Relaxed structures: Sc2AlInN4

In Sc2AlInN4, one N atom in 16 (site 2 of 4) was replaced by C or O. All runs used one cell of 32 atoms, in which the atoms and the lattice relaxed.

C substituting for N (site 2 of 4) in Sc2AlInN4 (Pmm2), 1 in 16, relaxed in LDA (VASP) (doubtful: the cells may differ in a second way, such as a distortion that only some of them made, so their differences needn't come from the stated change):
32
Lattice="0 4.4584 6.173 0 -4.4613 6.1751 6.2444 -4.4599 0.0011" pbc="T T T"
N 3.131 -2.234 0.682
Sc 0 -0.006 0.75
In 1.552 -2.235 2.308
In 4.676 -2.23 2.303
N 4.685 -4.473 2.462
N 1.559 -0.013 2.461
Al 3.126 -4.533 3.89
N 0 -2.321 3.879
N 3.109 -2.153 3.884
Al 3.118 -0.073 3.889
Al 0 0.085 3.886
C 0 2.244 3.85
Sc 4.696 -6.701 5.333
N 4.677 -4.464 5.35
Sc 1.549 -2.241 5.332
Sc 4.663 -2.229 5.347
N 1.567 -0.004 5.349
Sc 1.581 2.23 5.346
N 1.581 -4.456 5.364
N 4.664 0.004 5.363
N 0 -2.228 6.821
N 0 2.232 6.834
Sc 3.125 -4.459 6.939
N 3.114 -2.235 6.856
Sc 0 -0.006 6.92
Sc 3.12 0.001 6.938
In 1.568 -2.231 8.477
In 4.692 -2.237 8.482
N 4.663 -4.446 8.62
N 1.582 0.014 8.619
N 3.135 -2.154 10.058
Al 0 -0.015 10.058

O substituting for N (site 2 of 4) in Sc2AlInN4 (Pmm2), 1 in 16, relaxed in LDA (VASP) (doubtful: the cells may differ in a second way, such as a distortion that only some of them made, so their differences needn't come from the stated change):
32
Lattice="0 4.448 6.1866 0 -4.4481 6.1867 6.1999 -4.448 0" pbc="T T T"
N 3.075 -2.221 0.684
Sc 6.187 -4.446 0.761
In 1.55 -2.2 2.317
In 4.622 -2.217 2.308
N 4.627 -4.437 2.489
N 1.546 0.011 2.489
N 6.187 -6.647 3.907
Al 6.187 -4.489 3.91
Al 3.076 -4.436 3.916
O 6.187 -2.505 3.944
N 3.11 -2.226 3.9
Al 3.097 0.012 3.916
N 4.629 -4.451 5.348
N 1.511 -4.441 5.314
N 1.545 -0.003 5.348
N 4.663 0.007 5.314
Sc 4.619 -6.642 5.392
Sc 1.554 -2.194 5.392
Sc 4.626 -2.228 5.391
Sc 1.547 2.22 5.391
N 6.187 -6.665 6.914
N 3.098 -2.221 6.871
N 6.187 -2.218 6.879
Sc 3.082 -4.438 6.958
Sc 6.187 -4.44 6.97
Sc 3.091 0.01 6.958
In 1.551 -2.217 8.495
In 4.624 -2.2 8.504
N 4.664 -4.453 8.703
N 1.509 -0.005 8.703
Al 6.187 -4.198 10.098
N 3.063 -2.226 10.087
